Relaxed structures from a DFT study of La on Al's site in AlN (P63mc); neutral

They can include metastable forms, forms that only their symmetry keeps from distorting, and reference structures, such as a clean host or a free molecule. Many lattices were held, and may come from another functional.

A supercell with the defect (35 Al, 1 La and 36 N atoms), relaxed in r2SCAN:
72
Lattice="9.3154 0 0 4.6577 8.0673 0 0 0 9.952" pbc="T T T"
Al 4.654 4.485 0.01
La 9.312 1.795 0.07
N 3.081 1.787 1.91
N 6.226 1.787 1.91
N 4.654 4.485 1.903
N 7.776 4.472 1.91
N 10.847 4.472 1.91
N 6.204 7.195 1.91
N 9.312 7.174 1.899
N 12.42 7.195 1.91
N 9.312 1.796 2.394
Al 4.654 0.895 2.489
Al 3.098 3.586 2.491
Al 6.21 3.586 2.491
Al 4.654 6.281 2.491
Al 7.763 6.28 2.489
Al 10.861 6.28 2.489
Al 1.588 0.877 2.644
Al 7.72 0.877 2.644
Al 9.312 3.633 2.644
N 4.654 0.896 4.378
N 3.105 3.59 4.383
N 6.203 3.59 4.383
N 4.654 6.273 4.383
N 7.762 6.279 4.378
N 10.862 6.279 4.378
N 1.595 0.872 4.51
N 7.713 0.872 4.51
N 9.312 3.642 4.51
Al 3.133 1.808 5.002
Al 6.175 1.808 5.002
Al 9.312 1.796 4.952
Al 4.654 4.485 4.987
Al 7.733 4.506 5.002
Al 10.891 4.506 5.002
Al 6.212 7.14 5.002
Al 12.412 7.14 5.002
Al 9.312 7.174 4.983
N 3.136 1.818 6.868
N 6.172 1.818 6.869
N 9.312 1.795 6.928
N 4.654 4.485 6.891
N 7.723 4.503 6.868
N 10.901 4.503 6.869
N 6.204 7.133 6.869
N 12.419 7.133 6.869
N 9.312 7.174 6.886
Al 1.601 0.869 7.39
Al 7.707 0.869 7.39
Al 9.312 3.648 7.39
Al 4.654 0.9 7.486
Al 3.105 3.59 7.477
Al 6.203 3.59 7.477
Al 4.654 6.273 7.477
Al 7.758 6.277 7.486
Al 10.865 6.277 7.486
N 1.811 0.748 9.228
N 7.497 0.748 9.228
N 9.312 3.89 9.228
N 4.654 0.893 9.376
N 3.092 3.583 9.386
N 6.216 3.583 9.386
N 4.654 6.288 9.386
N 7.765 6.281 9.376
N 10.859 6.281 9.376
Al 3.151 1.774 9.95
Al 6.157 1.773 9.95
Al 7.753 4.539 9.95
Al 10.87 4.539 9.95
Al 6.251 7.141 9.95
Al 12.373 7.141 9.951
Al 9.312 7.174 9.95

A supercell with the defect (95 Al, 1 La and 96 N atoms), relaxed in r2SCAN:
192
Lattice="12.4205 0 0 6.2102 10.7565 0 0 0 14.928" pbc="T T T"
Al 6.21 1.8 0.017
La 12.417 1.79 0.041
Al 4.657 4.482 0.007
Al 7.764 4.481 0.007
Al 6.21 7.173 0.007
Al 9.31 7.168 0.017
Al 12.42 7.179 0.001
Al 15.531 7.167 0.017
Al 10.875 9.856 0
Al 13.965 9.855 0
N 3.092 1.785 1.908
N 6.21 1.797 1.916
N 9.328 1.785 1.908
N 4.652 4.479 1.909
N 7.768 4.479 1.909
N 10.881 4.474 1.908
N 13.96 4.474 1.908
N 6.21 7.177 1.909
N 9.312 7.169 1.916
N 12.42 7.168 1.907
N 15.529 7.169 1.916
N 7.763 9.875 1.908
N 10.866 9.861 1.907
N 13.974 9.861 1.907
N 17.078 9.875 1.908
N 12.42 1.792 2.363
Al 4.66 0.895 2.502
Al 7.761 0.895 2.502
Al 3.098 3.582 2.502
Al 6.211 3.588 2.499
Al 9.323 3.581 2.502
Al 4.66 6.274 2.499
Al 7.761 6.274 2.499
Al 10.868 6.277 2.502
Al 13.973 6.277 2.502
Al 6.21 8.973 2.502
Al 9.318 8.963 2.502
Al 12.421 8.964 2.493
Al 15.524 8.963 2.502
Al 1.594 0.873 2.63
Al 10.827 0.873 2.631
Al 12.421 3.633 2.63
N 4.662 0.898 4.4
N 7.759 0.898 4.4
N 3.102 3.584 4.406
N 6.211 3.588 4.395
N 9.32 3.584 4.406
N 4.66 6.275 4.395
N 7.762 6.274 4.395
N 10.865 6.278 4.4
N 13.977 6.278 4.4
N 6.211 8.969 4.406
N 9.317 8.96 4.399
N 12.421 8.964 4.391
N 15.525 8.96 4.399
N 1.602 0.869 4.496
N 10.82 0.869 4.496
N 12.421 3.642 4.496
Al 12.421 1.793 4.939
Al 3.127 1.796 5.028
Al 6.21 1.795 4.986
Al 9.294 1.796 5.028
Al 4.66 4.483 4.985
Al 7.761 4.483 4.985
Al 10.854 4.499 5.028
Al 13.987 4.499 5.028
Al 6.21 7.169 4.985
Al 9.314 7.17 4.986
Al 12.421 7.173 4.985
Al 15.527 7.17 4.986
Al 7.771 9.84 5.028
Al 17.07 9.84 5.028
Al 10.87 9.859 4.985
Al 13.972 9.859 4.985
N 3.115 1.797 6.914
N 6.21 1.794 6.881
N 9.304 1.797 6.914
N 12.42 1.792 6.875
N 4.662 4.484 6.88
N 7.758 4.484 6.88
N 10.858 4.488 6.914
N 13.982 4.488 6.914
N 6.21 7.166 6.88
N 9.313 7.17 6.881
N 12.42 7.173 6.881
N 15.527 7.17 6.881
N 7.764 9.848 6.914
N 17.077 9.848 6.914
N 10.869 9.859 6.88
N 13.971 9.859 6.88
Al 1.546 0.9 7.471
Al 4.666 0.892 7.478
Al 7.755 0.892 7.478
Al 10.875 0.9 7.471
Al 3.117 3.592 7.482
Al 6.21 3.587 7.473
Al 9.304 3.592 7.482
Al 12.421 3.578 7.471
Al 4.659 6.274 7.473
Al 7.762 6.274 7.473
Al 10.868 6.283 7.478
Al 13.974 6.283 7.478
Al 6.21 8.951 7.482
Al 9.323 8.959 7.478
Al 12.421 8.964 7.474
Al 15.518 8.959 7.478
N 1.55 0.899 9.382
N 4.667 0.89 9.366
N 7.755 0.89 9.366
N 10.872 0.899 9.382
N 3.117 3.593 9.365
N 6.211 3.587 9.37
N 9.305 3.593 9.365
N 12.421 3.582 9.382
N 4.659 6.275 9.37
N 7.762 6.275 9.37
N 10.87 6.285 9.366
N 13.972 6.286 9.366
N 6.211 8.951 9.365
N 9.326 8.96 9.366
N 12.421 8.964 9.371
N 15.516 8.96 9.366
Al 3.118 1.799 9.936
Al 9.302 1.799 9.935
Al 10.857 4.49 9.936
Al 13.985 4.49 9.936
Al 7.765 9.846 9.936
Al 17.076 9.846 9.935
Al 6.21 1.794 9.959
Al 12.42 1.793 9.987
Al 4.662 4.484 9.965
Al 7.759 4.484 9.965
Al 6.21 7.167 9.965
Al 9.315 7.171 9.959
Al 12.421 7.173 9.962
Al 15.526 7.17 9.959
Al 10.87 9.859 9.962
Al 13.971 9.859 9.962
N 3.135 1.807 11.818
N 9.284 1.806 11.817
N 10.84 4.501 11.818
N 14 4.501 11.818
N 7.766 9.826 11.818
N 17.074 9.826 11.817
N 6.21 1.798 11.851
N 12.42 1.792 11.932
N 4.662 4.484 11.864
N 7.758 4.484 11.864
N 6.21 7.166 11.864
N 9.311 7.168 11.851
N 12.42 7.171 11.86
N 15.53 7.168 11.851
N 10.868 9.86 11.86
N 13.972 9.859 11.86
Al 1.622 0.857 12.38
Al 4.667 0.898 12.444
Al 7.753 0.898 12.444
Al 10.798 0.856 12.379
Al 3.105 3.586 12.432
Al 6.21 3.585 12.449
Al 9.316 3.585 12.432
Al 12.421 3.665 12.38
Al 4.657 6.275 12.449
Al 7.764 6.275 12.449
Al 10.862 6.282 12.444
Al 13.979 6.282 12.444
Al 6.21 8.964 12.431
Al 9.319 8.955 12.444
Al 15.522 8.954 12.444
Al 12.42 8.964 12.451
N 1.845 0.729 14.213
N 10.575 0.727 14.212
N 12.422 3.922 14.213
N 4.715 0.891 14.342
N 7.706 0.89 14.342
N 3.094 3.579 14.347
N 9.329 3.578 14.347
N 10.845 6.326 14.342
N 13.996 6.327 14.342
N 9.349 8.918 14.342
N 15.492 8.917 14.342
N 6.211 8.98 14.347
N 12.42 8.964 14.346
N 6.211 3.589 14.352
N 4.661 6.274 14.351
N 7.761 6.274 14.351
Al 3.187 1.768 14.924
Al 9.232 1.768 14.924
Al 10.849 4.565 14.924
Al 13.993 4.565 14.924
Al 7.826 9.802 14.924
Al 17.014 9.801 14.924

A supercell with the defect (35 Al, 1 La and 36 N atoms), relaxed in HSE06 with r2SCAN's correction to the forces for the k-mesh:
72
Lattice="9.3133 0 0 4.6567 8.0656 0 0 0 9.9491" pbc="T T T"
Al 3.155 1.77 0
Al 6.159 1.77 -0.001
Al 4.657 4.481 0.011
Al 7.756 4.536 -0.001
Al 10.872 4.536 -0.001
Al 6.254 7.137 -0.001
Al 12.373 7.137 0
La 9.313 1.792 0.062
N 3.083 1.782 1.911
N 6.226 1.782 1.911
N 4.654 4.479 1.903
N 7.776 4.466 1.911
N 10.846 4.466 1.911
N 6.204 7.188 1.911
N 9.311 7.167 1.9
N 12.418 7.188 1.911
N 9.311 1.79 2.378
Al 4.657 0.892 2.489
Al 3.101 3.583 2.49
Al 6.212 3.583 2.49
Al 4.657 6.277 2.49
Al 7.765 6.275 2.489
Al 10.862 6.275 2.489
Al 1.589 0.875 2.643
Al 7.724 0.875 2.643
Al 9.313 3.627 2.643
N 4.659 0.895 4.378
N 3.111 3.589 4.383
N 6.208 3.589 4.383
N 4.659 6.271 4.383
N 7.767 6.277 4.378
N 10.866 6.277 4.378
N 1.599 0.873 4.51
N 7.72 0.873 4.51
N 9.316 3.638 4.51
Al 3.136 1.805 5.001
Al 6.178 1.806 5.001
Al 9.314 1.793 4.961
Al 4.657 4.481 4.986
Al 7.735 4.502 5.001
Al 10.893 4.502 5.001
Al 6.214 7.136 5.001
Al 12.413 7.136 5.001
Al 9.314 7.17 4.982
N 3.137 1.813 6.867
N 6.172 1.813 6.867
N 9.311 1.79 6.932
N 4.654 4.479 6.89
N 7.722 4.497 6.867
N 10.9 4.497 6.867
N 6.204 7.126 6.867
N 12.418 7.126 6.867
N 9.311 7.167 6.884
Al 1.606 0.865 7.389
Al 7.707 0.865 7.389
Al 9.313 3.647 7.389
Al 4.657 0.897 7.484
Al 3.108 3.587 7.476
Al 6.205 3.587 7.476
Al 4.657 6.269 7.476
Al 7.76 6.273 7.484
Al 10.866 6.273 7.484
N 1.816 0.748 9.227
N 7.503 0.748 9.227
N 9.316 3.888 9.228
N 4.659 0.892 9.374
N 3.098 3.582 9.385
N 6.221 3.581 9.385
N 4.659 6.287 9.385
N 7.769 6.279 9.374
N 10.863 6.279 9.374
Al 9.314 7.17 9.948

A supercell with the defect (35 Al, 1 La and 36 N atoms), relaxed in PBEsol with r2SCAN's correction to the forces for the k-mesh:
72
Lattice="9.3391 0 0 4.6695 8.0879 0 0 0 9.9644" pbc="T T T"
Al 3.161 1.778 0
Al 6.179 1.777 -0.001
Al 4.67 4.494 0.011
Al 7.777 4.545 0
Al 10.902 4.544 -0.001
Al 6.268 7.159 -0.001
Al 12.411 7.158 0
La 9.338 1.796 0.067
N 3.091 1.787 1.914
N 6.243 1.787 1.914
N 4.667 4.491 1.907
N 7.797 4.478 1.914
N 10.876 4.478 1.914
N 6.221 7.208 1.914
N 9.336 7.187 1.903
N 12.453 7.208 1.914
N 9.336 1.795 2.39
Al 4.669 0.894 2.491
Al 3.11 3.593 2.493
Al 6.229 3.593 2.493
Al 4.67 6.294 2.493
Al 7.786 6.292 2.491
Al 10.892 6.292 2.491
Al 1.596 0.876 2.645
Al 7.743 0.876 2.646
Al 9.339 3.64 2.645
N 4.673 0.898 4.384
N 3.12 3.6 4.39
N 6.225 3.599 4.39
N 4.673 6.289 4.39
N 7.789 6.295 4.385
N 10.896 6.295 4.384
N 1.606 0.875 4.52
N 7.739 0.875 4.52
N 9.342 3.65 4.52
Al 3.147 1.811 5.008
Al 6.193 1.811 5.008
Al 9.34 1.798 4.959
Al 4.67 4.494 4.994
Al 7.755 4.516 5.008
Al 10.924 4.516 5.008
Al 6.232 7.154 5.008
Al 9.34 7.19 4.989
Al 12.448 7.154 5.008
N 3.146 1.818 6.88
N 6.188 1.818 6.88
N 9.336 1.795 6.936
N 4.667 4.491 6.902
N 7.743 4.509 6.88
N 10.931 4.509 6.88
N 6.221 7.145 6.88
N 12.452 7.145 6.88
N 9.337 7.187 6.896
Al 1.607 0.87 7.395
Al 7.731 0.869 7.395
Al 9.339 3.653 7.396
Al 4.669 0.899 7.497
Al 3.117 3.597 7.488
Al 6.222 3.597 7.488
Al 4.669 6.286 7.488
Al 7.782 6.29 7.497
Al 10.896 6.29 7.497
N 1.815 0.754 9.24
N 7.529 0.753 9.239
N 9.342 3.892 9.24
N 4.672 0.894 9.391
N 3.108 3.592 9.4
N 6.238 3.592 9.401
N 4.673 6.304 9.4
N 7.791 6.296 9.391
N 10.892 6.296 9.391
Al 9.339 7.189 9.963
